Crystal record: LiAgIn2Se4 (I-4)

The starting structure is that of LiInSe2 (I-42d), with half of the Li replaced by Ag in one ordered arrangement.

How was it computed?
Structure relaxed by PBEsol in our DFT code. Also run on that structure: the hybrid PBE0@PBE (GPAW). Relaxed separately: the machine-learned potential PET-OMAD-S and r2SCAN+D3(BJ) (our DFT code).

Computing times, on virtual CPUs of a shared Intel Xeon (Granite Rapids) server
Method | k-points | One run
PBEsol (our DFT code) | 5×5×5 | 1.7 min on 1 CPU
r2SCAN+D3(BJ) (our DFT code) | 5×5×5 | 44 s on 1 CPU
PBE0@PBE (GPAW) | 3×3×3 | not given
PET-OMAD-S | n/a | under 1 s on 1 CPU
One run is the wall time to compute the 8-atom cell from scratch, at fixed geometry with those k-points, plus any analysis of its bands, orbitals and charges, which differs between methods.

What does the calculation predict?
Property | PBEsol | PBE0@PBE | PET-OMAD-S | r2SCAN+D3(BJ)
Band gap (eV) | 0.76 | 2.38 | n/a | 1.32
Formation energy (eV/atom) | −0.606 | n/a | −0.603 | −0.777
Volume per atom (Å³) | 26.54 | n/a | 26.54 | 26.66
Bulk modulus (GPa) | 41 | n/a | 40 | n/a
Harmonic-mean electron mass (m_e) | 0.106 | n/a | n/a | 0.157
Harmonic-mean hole mass (m_e) | 0.27 | n/a | n/a | 0.41
Shear modulus (GPa) | 14 | n/a | 14 | n/a
Highest TO phonon at Γ (cm⁻¹) | 334 | n/a | 336 | n/a

In PBEsol the gap is direct; the valence edge is mainly Se p; the conduction edge is mainly In s, Se s and Se p.

What is known of its stability?
At 0 K, PBEsol finds no imaginary vibration at the zone centre.

Where are the atoms?
data_LiAgIn2Se4
_symmetry_space_group_name_H-M 'I-4'
_symmetry_Int_Tables_number 82
_cell_length_a 6.013
_cell_length_b 6.013
_cell_length_c 11.743
_cell_angle_alpha 90
_cell_angle_beta 90
_cell_angle_gamma 90
loop_
_atom_site_label
_atom_site_fract_x
_atom_site_fract_y
_atom_site_fract_z
Li1 0.5 0 0.25
Se1 0.2556 0.2459 0.3721
Ag1 0 0 0.5
In1 0 0 0
In2 0 0.5 0.25

Li has 4 Se at 2.53 Å; In has 4 Se at 2.60 Å; Ag has 4 Se at 2.61 Å.